Relaxed structures: TaW2Mo2

Shear strain was applied to TaW2Mo2 between [001] and [100]. The strain is the decrease of the right angle between them, in hundredths of a radian. Indices refer to the conventional cell of the ordered crystal (Fmm2). Only the atoms relaxed in the strained cells.

TaW2Mo2 (Fmm2), +0.75% shear strain between [001] and [100], relaxed in PBE (VASP):
{"group": "Cm", "cell": {"a": 3.195, "b": 4.541, "c": 11.383, "beta": 97.64}, "sites": [["Mo", "2a", 0.2989, 0.5, 0.5996], ["Mo", "2a", 0.397, 0, 0.7948], ["Ta", "2a", 0.5, 0.5, 0.9986], ["W", "2a", 0.103, 0.5, 0.2045], ["W", "2a", 0.2012, 0, 0.4024]]}

TaW2Mo2 (Fmm2), +1.5% shear strain between [001] and [100], relaxed in PBE (VASP):
{"group": "Cm", "cell": {"a": 3.195, "b": 4.541, "c": 11.371, "beta": 97.22}, "sites": [["Mo", "2a", 0.2978, 0.5, 0.5996], ["Mo", "2a", 0.3965, 0, 0.7948], ["Ta", "2a", 0.0006, 0, 0.9987], ["W", "2a", 0.1038, 0.5, 0.2045], ["W", "2a", 0.2013, 0, 0.4024]]}

TaW2Mo2 (Fmm2), +2.25% shear strain between [001] and [100], relaxed in PBE (VASP):
{"group": "Cm", "cell": {"a": 3.195, "b": 4.541, "c": 11.359, "beta": 96.79}, "sites": [["Mo", "2a", 0.2967, 0.5, 0.5996], ["Mo", "2a", 0.396, 0, 0.7948], ["Ta", "2a", 0.0013, 0, 0.9987], ["W", "2a", 0.1046, 0.5, 0.2045], ["W", "2a", 0.2013, 0, 0.4024]]}
